Relaxed structures: ZnS

In ZnS, one Zn atom in 16 was replaced by Mn, Mo or Sn. All runs used one cell of 32 atoms, in which the atoms and the lattice relaxed.

Mn substituting for Zn in ZnS (F-43m), 1 in 16, spin-polarized, relaxed in HSE06:
{"group": "I-43m", "cell": {"a": 10.877}, "sites": [["Mn", "2a", 0, 0, 0], ["S", "8c", 0.1284, 0.1284, 0.1284], ["S", "24g", 0.1244, 0.1244, 0.6253], ["Zn", "6b", 0, 0, 0.5], ["Zn", "24g", 0.0002, 0.2512, 0.2512]]}

Mn substituting for Zn in ZnS (F-43m), 1 in 16, spin-polarized, relaxed in PBEsol:
{"group": "I-43m", "cell": {"a": 10.728}, "sites": [["Mn", "2a", 0, 0, 0], ["S", "8c", 0.1267, 0.1267, 0.1267], ["S", "24g", 0.1246, 0.1246, 0.6252], ["Zn", "6b", 0, 0, 0.5], ["Zn", "24g", 0.0001, 0.2507, 0.2507]]}

Mn substituting for Zn in ZnS (F-43m), 1 in 16, spin-polarized, relaxed in r2SCAN:
{"group": "I-43m", "cell": {"a": 10.803}, "sites": [["Mn", "2a", 0, 0, 0], ["S", "8c", 0.1281, 0.1281, 0.1281], ["S", "24g", 0.1244, 0.1244, 0.6253], ["Zn", "6b", 0, 0, 0.5], ["Zn", "24g", 0.0002, 0.2511, 0.2511]]}

Mn substituting for Zn in ZnS (F-43m), 1 in 16, spin-polarized, relaxed in r2SCAN+rVV10:
{"group": "I-43m", "cell": {"a": 10.761}, "sites": [["Mn", "2a", 0, 0, 0], ["S", "8c", 0.1281, 0.1281, 0.1281], ["S", "24g", 0.1244, 0.1244, 0.6253], ["Zn", "6b", 0, 0, 0.5], ["Zn", "24g", 0.0001, 0.2511, 0.2511]]}

Mo substituting for Zn in ZnS (F-43m), 1 in 16, relaxed in HSE06:
{"group": "I-43m", "cell": {"a": 10.867}, "sites": [["Mo", "2a", 0, 0, 0], ["S", "8c", 0.1257, 0.1257, 0.1257], ["S", "24g", 0.1246, 0.1246, 0.6255], ["Zn", "6b", 0, 0, 0.5], ["Zn", "24g", 0.0007, 0.2511, 0.2511]]}

Mo substituting for Zn in ZnS (F-43m), 1 in 16, relaxed in PBEsol:
{"group": "I-43m", "cell": {"a": 10.727}, "sites": [["Mo", "2a", 0, 0, 0], ["S", "8c", 0.1246, 0.1246, 0.1246], ["S", "24g", 0.1245, 0.1245, 0.6256], ["Zn", "6b", 0, 0, 0.5], ["Zn", "24g", 0.0008, 0.2511, 0.2511]]}

Mo substituting for Zn in ZnS (F-43m), 1 in 16, relaxed in r2SCAN:
{"group": "I-43m", "cell": {"a": 10.796}, "sites": [["Mo", "2a", 0, 0, 0], ["S", "8c", 0.1257, 0.1257, 0.1257], ["S", "24g", 0.1245, 0.1245, 0.6256], ["Zn", "6b", 0, 0, 0.5], ["Zn", "24g", 0.0008, 0.2512, 0.2512]]}

Mo substituting for Zn in ZnS (F-43m), 1 in 16, relaxed in r2SCAN+rVV10:
{"group": "I-43m", "cell": {"a": 10.755}, "sites": [["Mo", "2a", 0, 0, 0], ["S", "8c", 0.1258, 0.1258, 0.1258], ["S", "24g", 0.1244, 0.1244, 0.6257], ["Zn", "6b", 0, 0, 0.5], ["Zn", "24g", 0.0009, 0.2513, 0.2513]]}

Sn substituting for Zn in ZnS (F-43m), 1 in 16, relaxed in HSE06:
{"group": "I-43m", "cell": {"a": 10.978}, "sites": [["S", "8c", 0.1432, 0.1432, 0.1432], ["S", "24g", 0.1223, 0.1223, 0.6262], ["Sn", "2a", 0, 0, 0], ["Zn", "6b", 0, 0, 0.5], ["Zn", "24g", 0.0001, 0.255, 0.255]]}

Sn substituting for Zn in ZnS (F-43m), 1 in 16, relaxed in PBEsol:
{"group": "I-43m", "cell": {"a": 10.838}, "sites": [["S", "8c", 0.1439, 0.1439, 0.1439], ["S", "24g", 0.1224, 0.1224, 0.626], ["Sn", "2a", 0, 0, 0], ["Zn", "6b", 0, 0, 0.5], ["Zn", "24g", 0.0005, 0.255, 0.745]]}

Sn substituting for Zn in ZnS (F-43m), 1 in 16, relaxed in r2SCAN:
{"group": "I-43m", "cell": {"a": 10.907}, "sites": [["S", "8c", 0.1439, 0.1439, 0.1439], ["S", "24g", 0.1222, 0.1222, 0.6262], ["Sn", "2a", 0, 0, 0], ["Zn", "6b", 0, 0, 0.5], ["Zn", "24g", 0.0001, 0.2551, 0.7449]]}

Sn substituting for Zn in ZnS (F-43m), 1 in 16, relaxed in r2SCAN+rVV10:
{"group": "I-43m", "cell": {"a": 10.864}, "sites": [["S", "8c", 0.1441, 0.1441, 0.1441], ["S", "24g", 0.1222, 0.1222, 0.6261], ["Sn", "2a", 0, 0, 0], ["Zn", "6b", 0, 0, 0.5], ["Zn", "24g", 0.0004, 0.2551, 0.7449]]}
